Relaxed structures: MoWS3Se

One point defect at a time was put into MoWS3Se: S vacancy (site 4 of 6); Se vacancy (next to 3 W); Mo vacancy (next to 3 S and 3 Se). The perfect cell has 36 atoms. Its lattice was held, and the atoms relaxed.

A neutral S vacancy (site 4 of 6) in MoWS3Se (P3m1), 36-atom cell, relaxed in PBE+D3(BJ) (VASP):
{"group": "P31m", "cell": {"a": 5.511, "c": 24.529}, "sites": [["Mo", "1a", 0, 0, 0.8732], ["Mo", "2b", "1/3", "2/3", 0.8732], ["Mo", "3c", 0, 0.3346, 0.6298], ["S", "1a", 0, 0, 0.1913], ["S", "2b", "1/3", "2/3", 0.1913], ["S", "2b", "1/3", "2/3", 0.6926], ["S", "3c", 0, 0.333, 0.8097], ["S", "3c", 0, 0.3331, 0.4376], ["S", "3c", 0, 0.3334, 0.9365], ["S", "3c", 0, 0.3335, 0.31], ["Se", "1a", 0, 0, 0.0573], ["Se", "1a", 0, 0, 0.5617], ["Se", "2b", "1/3", "2/3", 0.0573], ["Se", "2b", "1/3", "2/3", 0.5595], ["W", "1a", 0, 0, 0.3738], ["W", "2b", "1/3", "2/3", 0.3738], ["W", "3c", 0, 0.3333, 0.128]]}

A neutral Se vacancy (next to 3 W) in MoWS3Se (P3m1), 36-atom cell, relaxed in PBE+D3(BJ) (VASP):
{"group": "P31m", "cell": {"a": 5.511, "c": 24.529}, "sites": [["Mo", "1a", 0, 0, 0.8737], ["Mo", "2b", "1/3", "2/3", 0.8738], ["Mo", "3c", 0, 0.3333, 0.6294], ["S", "1a", 0, 0, 0.1923], ["S", "1a", 0, 0, 0.6922], ["S", "2b", "1/3", "2/3", 0.1899], ["S", "2b", "1/3", "2/3", 0.6922], ["S", "3c", 0, 0.3327, 0.9371], ["S", "3c", 0, 0.3333, 0.438], ["S", "3c", 0, 0.3334, 0.3103], ["S", "3c", 0, 0.3335, 0.8103], ["Se", "1a", 0, 0, 0.5592], ["Se", "2b", "1/3", "2/3", 0.0572], ["Se", "2b", "1/3", "2/3", 0.5592], ["W", "1a", 0, 0, 0.3742], ["W", "2b", "1/3", "2/3", 0.3742], ["W", "3c", 0, 0.3212, 0.1276]]}

A neutral Mo vacancy (next to 3 S and 3 Se) in MoWS3Se (P3m1), 36-atom cell, relaxed in PBE+D3(BJ) (VASP):
{"group": "P31m", "cell": {"a": 5.511, "c": 24.529}, "sites": [["Mo", "2b", "1/3", "2/3", 0.6349], ["Mo", "3c", 0, 0.6663, 0.8726], ["S", "1a", 0, 0, 0.309], ["S", "1a", 0, 0, 0.4365], ["S", "1a", 0, 0, 0.8094], ["S", "1a", 0, 0, 0.9359], ["S", "2b", "1/3", "2/3", 0.3089], ["S", "2b", "1/3", "2/3", 0.4365], ["S", "2b", "1/3", "2/3", 0.809], ["S", "2b", "1/3", "2/3", 0.9359], ["S", "3c", 0, 0.6636, 0.6932], ["S", "3c", 0, 0.6667, 0.191], ["Se", "3c", 0, 0.6667, 0.057], ["Se", "3c", 0, 0.6751, 0.5624], ["W", "1a", 0, 0, 0.1278], ["W", "2b", "1/3", "2/3", 0.1278], ["W", "3c", 0, 0.6663, 0.3726]]}
